Monoclinic Ba2Ir2Al7Ga from first principles

This crystal was built from BaIrIn4 (Pmma) by replacing 87.5% of the In by Al in an ordered pattern, then replacing In by Ga.

r2SCAN: meta-GGA DFT (our DFT code), gave the structure
HSE06: hybrid DFT (our DFT code), relaxed for itself
PBEsol: plane-wave DFT (our DFT code), relaxed for itself
MACE-MPA-0: machine-learned potential, relaxed for itself

Computing times, on virtual CPUs of a shared Intel Xeon server
Method | k-points | One run
r2SCAN (our DFT code) | 4×7×4 | 2.9 min on 1 CPU
r2SCAN (VASP) | 4×7×4 | not given
PBEsol (our DFT code) | 4×7×4 | 2.6 min on 1 CPU
HSE06 (our DFT code) | 4×7×4 | 1.9 min on 4 CPUs
MACE-MPA-0 | n/a | under 1 s on 1 CPU
One run is the wall time to compute the 12-atom cell from scratch, at fixed geometry with those k-points, plus any analysis of its bands, orbitals and charges, which differs between methods.

HSE06 tends to make a metal's bands too wide and its moments too large, so a GGA is often nearer to measurement. The density of states is a broadened average over interpolated bands, and can be 20% or more from the value at the Fermi level itself.

data_Ba2Ir2Al7Ga
_symmetry_space_group_name_H-M 'P2/m'
_symmetry_Int_Tables_number 10
_cell_length_a 7.816
_cell_length_b 4.142
_cell_length_c 8.013
_cell_angle_alpha 90
_cell_angle_beta 90.36
_cell_angle_gamma 90
loop_
_atom_site_label
_atom_site_fract_x
_atom_site_fract_y
_atom_site_fract_z
Al1 0 0 0
Ga1 0 0 0.5
Al2 0.0554 0.5 0.7516
Al3 0.2514 0.5 0.0739
Al4 0.2545 0.5 0.4265
Ba1 0.5995 0 0.2489
Ir1 0.1638 0 0.2497

Property | r2SCAN | HSE06 | PBEsol | MACE-MPA-0
Formation energy (eV/atom) | −0.571 | −0.611 | −0.513 | −0.490
Volume per atom (Å³) | 21.62 | 21.30 | 20.77 | 21.87
Bulk modulus (GPa) | n/a | n/a | 62 | 67
Density of states within 0.4 eV of E_F (states/eV per atom) | 0.33 | 0.28 | 0.35 | n/a
Shear modulus (GPa) | n/a | n/a | 39 | 33
Debye temperature from elasticity (K) | n/a | n/a | 305 | 283
Highest phonon at Γ (cm⁻¹) | n/a | n/a | 474 | 429

It has no band gap in r2SCAN. It has none in HSE06 either.

At 0 K, PBEsol finds no imaginary vibration at the zone centre.